Fe3NiSi2 (Amm2)

Fe3NiSi2 was derived from Fe2Si (I4/mmm) by replacing 25% of the Fe by Ni in an ordered pattern.

How was it computed?
We optimised the atoms and lattice with plane-wave PBEsol, keeping the symmetry. For comparison we relaxed it with the machine-learned potential PET-OMat-S.

Computing times, on virtual CPUs of a shared Intel Xeon (Granite Rapids) server
Method | k-points | One run
PBEsol | 10×11×11 | 2.4 min on 4 CPUs
PET-OMat-S | n/a | under 1 s on 1 CPU
One run is the wall time to compute the 6-atom cell from scratch, at fixed geometry with those k-points, plus any analysis of its bands, orbitals and charges, which differs between methods.

The density of states is a broadened average over interpolated bands, and can be 20% or more from the value at the Fermi level itself. The spins were started parallel, and another order may lie lower.

Where are the atoms?
data_Fe3NiSi2
_symmetry_space_group_name_H-M 'Amm2'
_symmetry_Int_Tables_number 38
_cell_length_a 3.886
_cell_length_b 3.886
_cell_length_c 8.43
_cell_angle_alpha 90
_cell_angle_beta 90
_cell_angle_gamma 90
loop_
_atom_site_label
_atom_site_fract_x
_atom_site_fract_y
_atom_site_fract_z
Si1 0 0 0.9983
Si2 0.5 0 0.4991
Ni1 0 0 0.653
Fe1 0.5 0 0.1661
Fe2 0.5 0 0.8436
Fe3 0 0 0.3399

What does the calculation predict?
Property | PBEsol | PET-OMat-S
Formation energy (eV/atom) | −0.354 | −0.280
Spin moment per atom (μB) | 0.80 | n/a
Volume per atom (Å³) | 10.61 | 11.03
Bulk modulus (GPa) | n/a | 170
Density of states within 0.4 eV of E_F (states/eV per atom) | 0.81 | n/a

It has no band gap in PBEsol, and the states at the Fermi level are mainly Fe d.

What is known of its stability?
At 0 K, PET-OMat-S finds no imaginary vibration in a supercell of 48 atoms. Its PBEsol energy of mixing from Fe2Si and Ni2Si in the I4/mmm structure is +45 meV/atom.